Computed properties of Pt3Ni3P2 (P-4m2)

This crystal was built from Pt3Ni3Sb2 (P-4m2; itself made from Ni3Fe by substitution) by replacing Sb by P.

PBEsol: plane-wave DFT (VASP), gave the structure
PET-OMat-S: machine-learned potential, relaxed for itself

Computing times, on virtual CPUs of a shared server
Method | k-points | One run
PBEsol (VASP) | 9×9×5 | 2 min on 1 CPU
PET-OMat-S | n/a | under 1 s on 1 CPU
One run is the wall time to compute the 8-atom cell from scratch, at fixed geometry with those k-points, plus any analysis of its bands, orbitals and charges, which differs between methods.

A machine-learned potential finds that this structure, once disturbed, distorts and gains at least 256 meV per atom. The density of states is a broadened average over interpolated bands, and can be 20% or more from the value at the Fermi level itself. The properties listed below are for a state with no moment on Ni. The formation energy's elemental references include orthorhombic P.

Formation energy (eV/atom): PBEsol gives −0.127, PET-OMat-S gives −0.078
Volume per atom (Å³): PBEsol gives 12.67, PET-OMat-S gives 13.19
Density of states at E_F (states/eV per atom): PBEsol gives 0.87

It has no band gap in PBEsol, and the states at the Fermi level are mainly Ni d and Pt d.

At 0 K, PET-OMat-S finds it unstable, with imaginary vibration at the zone centre (down to 115i cm⁻¹).

The crystal is tetragonal (P-4m2). Its primitive cell in fractional coordinates:
a, b, c = 3.607, 3.607, 7.79 Å; α, β, γ = 90°, 90°, 90°
Ni 0.5 0 0.3037
Ni 0.5 0.5 0.5
Ni 0 0.5 0.6963
P 0 0 0
P 0 0 0.5
Pt 0.5 0.5 0
Pt 0 0.5 0.258
Pt 0.5 0 0.742